Trigonal KAgCl3 from first principles

The starting structure is Materials Project mp-998750.

How was it computed?
The geometry is from r2SCAN (VASP, 450 eV cutoff) under symmetry constraints. Values from PBEsol (VASP) follow a separate relaxation.

Computing times, on virtual CPUs of a shared Intel Xeon server
Method | k-points | One run
r2SCAN (VASP) | 6×6×6 | not given
r2SCAN (GPAW) | 6×6×6 | 4.2 min on 8 CPUs
PBEsol (VASP) | 6×6×6 | not given
OFR2 (VASP) | 6×6×6 | not given
SCAN (VASP) | 6×6×6 | not given
HSE06 (VASP) | 6×6×6 | not given
One run is the wall time to compute the 10-atom cell from scratch, at fixed geometry with those k-points, plus any analysis of its bands, orbitals and charges, which differs between methods. HSE06 (VASP) takes its exact exchange from every second k-point along each axis.

A machine-learned potential finds that this structure, once disturbed, distorts and gains at least 7 meV per atom. The density of states is a broadened average over interpolated bands, and can be 20% or more from the value at the Fermi level itself. A review of the runs doubts the density of states from HSE06 (VASP), as the run may have ended in a false, metastable or unconverged electronic or spin state.

Where are the atoms?
The crystal is trigonal (R-3c). Its primitive cell in JSON:
{"lattice_angstrom": [[0.0, 4.1336, 5.7568], [-3.5798, -2.0668, 5.7568], [3.5798, -2.0668, 5.7568]], "species": ["Cl", "Cl", "Cl", "Cl", "Cl", "Cl", "K", "K", "Ag", "Ag"], "fractional": [[0.4974, 0.9536, 0.0412], [0.0412, 0.4974, 0.9536], [0.9536, 0.0412, 0.4974], [0.5412, 0.4536, 0.9974], [0.4536, 0.9974, 0.5412], [0.9974, 0.5412, 0.4536], [0.9974, 0.9974, 0.9974], [0.4974, 0.4974, 0.4974], [0.2474, 0.2474, 0.2474], [0.7474, 0.7474, 0.7474]]}

What is known of its stability?
At 0 K, local-orbital LDA in the program SIESTA finds it unstable, with imaginary vibration at the zone centre (down to 28i cm⁻¹).

What does the calculation predict?
Formation energy (eV/atom): r2SCAN gives −1.254, PBEsol gives −1.092
Volume per atom (Å³): r2SCAN gives 25.56, PBEsol gives 24.80
Density of states at E_F (states/eV per atom): r2SCAN gives 0.27, PBEsol gives 0.25

It has no band gap in r2SCAN, and the states at the Fermi level are mainly Cl p and Ag d. It has none in HSE06 either.